Relaxed structures: Ge7S2Se2Te3

In Ge7S2Se2Te3, one Ge atom in 28 (site 6 of 7) was replaced by Ga, Sn or Sb. All runs used one cell of 56 atoms, in which the atoms and the lattice relaxed.

Ge7S2Se2Te3 (Cm), relaxed in r2SCAN:
{"group": "Cm", "cell": {"a": 7.703, "b": 4.009, "c": 22.988, "beta": 98.97}, "sites": [["Ge", "2a", 0.0167, 0, 0.0047], ["Ge", "2a", 0.0889, 0.5, 0.8661], ["Ge", "2a", 0.161, 0, 0.7106], ["Ge", "2a", 0.2334, 0.5, 0.5823], ["Ge", "2a", 0.3006, 0, 0.4276], ["Ge", "2a", 0.3722, 0.5, 0.2721], ["Ge", "2a", 0.4444, 0, 0.1435], ["S", "2a", 0.0801, 0, 0.2019], ["S", "2a", 0.3686, 0, 0.6402], ["Se", "2a", 0.1644, 0.5, 0.0691], ["Se", "2a", 0.2379, 0, 0.9302], ["Te", "2a", 0.0338, 0.5, 0.3457], ["Te", "2a", 0.3221, 0.5, 0.7843], ["Te", "2a", 0.4659, 0.5, 0.5007]]}

Ga substituting for Ge (site 6 of 7) in Ge7S2Se2Te3 (Cm), 1 in 28, relaxed in r2SCAN:
56
Lattice="0 -7.9828 0 -7.7196 -3.9914 0.0827 -3.7917 0 -22.6167" pbc="T T T"
Ge -7.793 -9.98 -22.47
Ge -3.866 -7.983 -22.541
Ge -7.793 -5.986 -22.47
Ge -3.867 -3.991 -22.538
Se -4.757 -5.976 -21.058
Se -4.757 -2.007 -21.058
Se -8.699 -7.983 -20.991
Se -8.679 -3.991 -20.983
Ge -6.657 -7.983 -19.364
Ge -6.645 -3.991 -19.361
Ge -10.554 -9.974 -19.275
Ge -10.554 -5.991 -19.275
S -7.439 -9.969 -18.017
S -3.713 -7.983 -18.025
S -7.439 -5.996 -18.017
S -3.693 -3.991 -18.031
Ge -9.509 -7.983 -16.391
Ge -5.602 -5.989 -16.423
Ge -9.53 -3.991 -16.389
Ge -5.602 -1.993 -16.423
Te -6.605 -7.983 -14.759
Te -2.737 -5.983 -14.782
Te -2.737 -2 -14.782
Te -6.609 -3.991 -14.746
Ge -8.32 -9.978 -12.877
Ge -4.517 -7.983 -12.896
Ge -8.32 -5.988 -12.877
Ge -4.539 -3.991 -12.878
Te -9.328 -7.983 -11.213
Te -5.519 -6.005 -11.217
Te -9.358 -3.991 -11.232
Te -5.519 -1.978 -11.217
Ge -3.34 -6.006 -9.435
Ge -3.34 -1.977 -9.435
Ge -7.323 -7.983 -9.317
Ge -7.314 -3.991 -9.35
S -4.077 -7.983 -8.154
S -4.16 -3.991 -8.104
S -8.216 -10.045 -8.015
S -8.216 -5.92 -8.015
Ga -2.197 -7.983 -6.569
Ge -6.236 -9.983 -6.511
Ge -6.236 -5.982 -6.511
Ge -2.346 -3.991 -6.502
Te -3.3 -6.003 -4.862
Te -3.3 -1.98 -4.862
Te -7.158 -7.983 -4.813
Te -7.165 -3.991 -4.834
Ge -4.977 -3.991 -3.06
Ge -5.025 -7.983 -2.997
Ge -1.219 -5.976 -3.028
Ge -1.219 -2.006 -3.028
Se -2.102 -7.983 -1.553
Se -2.123 -3.991 -1.555
Se -5.944 -9.998 -1.535
Se -5.944 -5.967 -1.535

Ga substituting for Ge (site 6 of 7) in Ge7S2Se2Te3 (Cm), 1 in 28, relaxed in PBEsol:
56
Lattice="0 -7.9298 0 -7.1451 -3.9649 -0.0955 -4.0327 0 -22.7158" pbc="T T T"
Ge -7.657 -9.916 -22.688
Ge -7.657 -5.944 -22.688
Ge -4.031 -3.965 -22.666
Ge -4.057 -7.93 -22.634
Se -8.603 -7.93 -21.169
Se -8.606 -3.965 -21.165
Se -5.02 -5.944 -21.123
Se -5.02 -1.986 -21.123
Ge -10.151 -9.914 -19.565
Ge -10.151 -5.946 -19.565
Ge -6.562 -7.93 -19.526
Ge -6.561 -3.965 -19.521
S -7.457 -9.91 -18.144
S -3.9 -7.93 -18.091
S -7.457 -5.95 -18.144
S -3.903 -3.965 -18.095
Ge -9.057 -7.93 -16.692
Ge -9.056 -3.965 -16.674
Ge -5.48 -5.943 -16.63
Ge -5.48 -1.987 -16.63
Te -6.482 -7.93 -14.918
Te -2.907 -5.943 -14.866
Te -6.474 -3.965 -14.9
Te -2.907 -1.987 -14.866
Ge -7.931 -9.904 -13.102
Ge -4.353 -7.93 -13.083
Ge -7.931 -5.956 -13.102
Ge -4.355 -3.965 -13.028
Te -8.97 -7.93 -11.393
Te -5.409 -5.965 -11.358
Te -8.977 -3.965 -11.408
Te -5.409 -1.965 -11.358
Ge -6.864 -3.965 -9.561
Ge -6.862 -7.93 -9.501
Ge -3.31 -5.965 -9.496
Ge -3.31 -1.965 -9.496
S -7.803 -9.949 -8.2
S -4.238 -7.93 -8.198
S -7.803 -5.911 -8.2
S -4.225 -3.965 -8.151
Ge -5.788 -9.915 -6.675
Ga -2.133 -7.93 -6.732
Ge -5.788 -5.945 -6.675
Ge -2.25 -3.965 -6.599
Te -6.794 -7.93 -4.971
Te -6.79 -3.965 -4.974
Te -3.218 -5.97 -4.914
Te -3.218 -1.96 -4.914
Ge -4.598 -3.965 -3.238
Ge -4.693 -7.93 -3.095
Ge -1.111 -5.95 -3.059
Ge -1.111 -1.98 -3.059
Se -5.664 -9.921 -1.611
Se -2.09 -7.93 -1.564
Se -5.664 -5.938 -1.611
Se -2.081 -3.965 -1.565

Sn substituting for Ge (site 6 of 7) in Ge7S2Se2Te3 (Cm), 1 in 28, relaxed in r2SCAN:
56
Lattice="0 -8.0358 0 -7.7314 -4.0179 0.0742 -3.8242 0 -22.7018" pbc="T T T"
Ge -3.952 -8.036 -22.574
Ge -3.946 -4.018 -22.56
Ge -7.803 -10.04 -22.546
Ge -7.803 -6.031 -22.546
Se -8.684 -8.036 -21.076
Se -4.846 -6.03 -21.103
Se -8.687 -4.018 -21.081
Se -4.846 -2.006 -21.103
Ge -10.578 -10.047 -19.376
Ge -6.729 -8.036 -19.39
Ge -10.578 -6.025 -19.376
Ge -6.731 -4.018 -19.395
S -7.567 -10.047 -18.068
S -3.648 -8.036 -18.12
S -7.567 -6.025 -18.068
S -3.656 -4.018 -18.12
Ge -9.534 -8.036 -16.464
Ge -5.683 -6.026 -16.499
Ge -9.522 -4.018 -16.465
Ge -5.683 -2.01 -16.499
Te -2.777 -6.029 -14.864
Te -2.777 -2.007 -14.864
Te -6.638 -8.036 -14.819
Te -6.629 -4.018 -14.82
Ge -4.5 -8.036 -13.021
Ge -4.483 -4.018 -13.017
Ge -8.421 -10.042 -12.916
Ge -8.421 -6.03 -12.916
Te -5.516 -6.019 -11.362
Te -5.516 -2.016 -11.362
Te -9.392 -8.036 -11.252
Te -9.388 -4.018 -11.237
Ge -7.156 -8.036 -9.474
Ge -3.506 -6.031 -9.47
Ge -7.171 -4.018 -9.48
Ge -3.506 -2.004 -9.47
S -4.445 -8.036 -8.234
S -7.928 -10.029 -8.138
S -7.928 -6.042 -8.138
S -4.351 -4.018 -8.129
Sn -2.245 -8.036 -6.658
Ge -6.139 -10.035 -6.502
Ge -6.139 -6.037 -6.502
Ge -2.421 -4.018 -6.545
Te -7.18 -8.036 -4.837
Te -3.31 -5.99 -4.816
Te -7.144 -4.018 -4.824
Te -3.31 -2.046 -4.816
Ge -5.096 -8.036 -2.974
Ge -1.173 -6.015 -3.003
Ge -1.173 -2.021 -3.003
Ge -5.067 -4.018 -2.949
Se -2.088 -8.036 -1.559
Se -5.985 -10.039 -1.505
Se -5.985 -6.033 -1.505
Se -2.083 -4.018 -1.541

Sn substituting for Ge (site 6 of 7) in Ge7S2Se2Te3 (Cm), 1 in 28, relaxed in PBEsol:
56
Lattice="0 -8.0085 0 -7.1681 -4.0042 -0.0919 -4.0331 0 -22.6896" pbc="T T T"
Ge -7.655 -10.007 -22.622
Ge -4.081 -8.008 -22.579
Ge -7.655 -6.01 -22.622
Ge -4.07 -4.004 -22.578
Se -8.606 -8.008 -21.139
Se -5.037 -6.011 -21.094
Se -8.614 -4.004 -21.145
Se -5.037 -1.997 -21.094
Ge -10.179 -10.015 -19.521
Ge -6.591 -8.008 -19.473
Ge -10.179 -6.001 -19.521
Ge -6.596 -4.004 -19.476
S -7.488 -10.015 -18.129
S -3.887 -8.008 -18.087
S -7.488 -6.002 -18.129
S -3.899 -4.004 -18.089
Ge -9.09 -8.008 -16.673
Ge -9.071 -4.004 -16.667
Ge -5.51 -6.002 -16.603
Ge -5.51 -2.007 -16.603
Te -6.506 -8.008 -14.903
Te -2.915 -6.008 -14.875
Te -6.495 -4.004 -14.899
Te -2.915 -2.001 -14.875
Ge -7.979 -10.011 -13.095
Ge -4.358 -8.008 -13.088
Ge -7.979 -6.006 -13.095
Ge -4.335 -4.004 -13.069
Te -9.004 -8.008 -11.403
Te -5.412 -6 -11.397
Te -8.997 -4.004 -11.39
Te -5.412 -2.008 -11.397
Ge -6.806 -8.008 -9.566
Ge -6.829 -4.004 -9.579
Ge -3.355 -5.994 -9.524
Ge -3.355 -2.015 -9.524
S -4.384 -8.008 -8.257
S -7.703 -9.973 -8.239
S -7.703 -6.044 -8.239
S -4.244 -4.004 -8.168
Ge -5.777 -9.994 -6.663
Sn -2.139 -8.008 -6.698
Ge -5.777 -6.023 -6.663
Ge -2.237 -4.004 -6.59
Te -6.809 -8.008 -4.96
Te -3.239 -5.961 -4.854
Te -6.766 -4.004 -4.93
Te -3.239 -2.047 -4.854
Ge -4.713 -8.008 -3.066
Ge -1.099 -6.007 -3.023
Ge -4.671 -4.004 -3.046
Ge -1.099 -2.002 -3.023
Se -5.68 -9.999 -1.591
Se -2.087 -8.008 -1.561
Se -5.68 -6.018 -1.591
Se -2.076 -4.004 -1.546

Sb substituting for Ge (site 6 of 7) in Ge7S2Se2Te3 (Cm), 1 in 28, relaxed in r2SCAN:
56
Lattice="0 -8.0732 0 -7.7915 -4.0366 0.0764 -3.8546 0 -22.4935" pbc="T T T"
Ge -3.978 -8.073 -22.351
Ge -3.97 -4.037 -22.354
Ge -7.869 -10.093 -22.331
Ge -7.869 -6.053 -22.331
Se -8.746 -8.073 -20.887
Se -4.88 -6.055 -20.908
Se -8.748 -4.037 -20.883
Se -4.88 -2.018 -20.908
Ge -10.674 -10.09 -19.191
Ge -6.769 -8.073 -19.226
Ge -10.674 -6.057 -19.191
Ge -6.772 -4.037 -19.224
S -3.692 -8.073 -17.953
S -3.69 -4.037 -17.951
S -7.6 -10.09 -17.91
S -7.6 -6.057 -17.91
Ge -5.731 -6.056 -16.358
Ge -5.731 -2.017 -16.358
Ge -9.613 -8.073 -16.32
Ge -9.614 -4.037 -16.325
Te -6.684 -8.073 -14.68
Te -2.788 -6.058 -14.724
Te -6.692 -4.037 -14.682
Te -2.788 -2.015 -14.724
Ge -4.549 -8.073 -12.894
Ge -4.548 -4.037 -12.907
Ge -8.474 -10.1 -12.819
Ge -8.474 -6.047 -12.819
Te -5.548 -6.044 -11.232
Te -5.548 -2.03 -11.232
Te -9.462 -8.073 -11.141
Te -9.444 -4.037 -11.139
Ge -7.272 -8.073 -9.386
Ge -3.475 -6.008 -9.401
Ge -7.269 -4.037 -9.386
Ge -3.475 -2.065 -9.401
S -4.409 -8.073 -8.1
S -4.312 -4.037 -8.073
S -8.039 -10.065 -8.042
S -8.039 -6.081 -8.042
Sb -2.378 -8.073 -6.553
Ge -2.388 -4.037 -6.535
Ge -6.214 -10.07 -6.45
Ge -6.214 -6.076 -6.45
Te -7.226 -8.073 -4.785
Te -3.337 -5.986 -4.775
Te -7.226 -4.037 -4.799
Te -3.337 -2.087 -4.775
Ge -5.138 -8.073 -2.939
Ge -1.16 -6.057 -2.942
Ge -5.155 -4.037 -2.926
Ge -1.16 -2.016 -2.942
Se -6.041 -10.086 -1.496
Se -2.091 -8.073 -1.528
Se -6.041 -6.061 -1.496
Se -2.084 -4.037 -1.535

Sb substituting for Ge (site 6 of 7) in Ge7S2Se2Te3 (Cm), 1 in 28, relaxed in PBEsol:
56
Lattice="0 -8.0303 0 -7.1921 -4.0151 -0.0929 -4.0477 0 -22.5855" pbc="T T T"
Ge -7.676 -10.03 -22.508
Ge -4.095 -8.03 -22.47
Ge -7.676 -6.031 -22.508
Ge -4.097 -4.015 -22.475
Se -8.635 -4.015 -21.053
Se -8.632 -8.03 -21.046
Se -5.05 -6.028 -20.997
Se -5.05 -2.003 -20.997
Ge -10.216 -10.044 -19.429
Ge -6.615 -8.03 -19.386
Ge -10.216 -6.016 -19.429
Ge -6.615 -4.015 -19.387
S -7.501 -10.042 -18.048
S -3.898 -8.03 -18.005
S -7.501 -6.018 -18.048
S -3.909 -4.015 -18.011
Ge -9.127 -8.03 -16.594
Ge -9.109 -4.015 -16.588
Ge -5.532 -6.022 -16.534
Ge -5.532 -2.009 -16.534
Te -6.528 -8.03 -14.838
Te -2.921 -6.026 -14.799
Te -6.516 -4.015 -14.834
Te -2.921 -2.004 -14.799
Ge -8.003 -10.049 -13.048
Ge -4.39 -8.03 -13.025
Ge -8.003 -6.012 -13.048
Ge -4.365 -4.015 -13.011
Te -9.031 -8.03 -11.355
Te -5.43 -6.012 -11.329
Te -9.027 -4.015 -11.343
Te -5.43 -2.018 -11.329
Ge -6.851 -8.03 -9.523
Ge -3.348 -5.993 -9.487
Ge -6.884 -4.015 -9.537
Ge -3.348 -2.038 -9.487
S -7.758 -9.992 -8.186
S -4.387 -8.03 -8.196
S -7.758 -6.069 -8.186
S -4.226 -4.015 -8.139
Ge -5.802 -10.011 -6.647
Sb -2.196 -8.03 -6.606
Ge -5.802 -6.05 -6.647
Ge -2.21 -4.015 -6.633
Te -6.82 -8.03 -4.938
Te -3.243 -5.955 -4.852
Te -6.806 -4.015 -4.934
Te -3.243 -2.075 -4.852
Ge -4.716 -8.03 -3.07
Ge -1.09 -6.025 -2.993
Ge -4.728 -4.015 -2.988
Ge -1.09 -2.006 -2.993
Se -5.695 -10.023 -1.59
Se -5.695 -6.038 -1.59
Se -2.086 -4.015 -1.555
Se -2.082 -8.03 -1.549
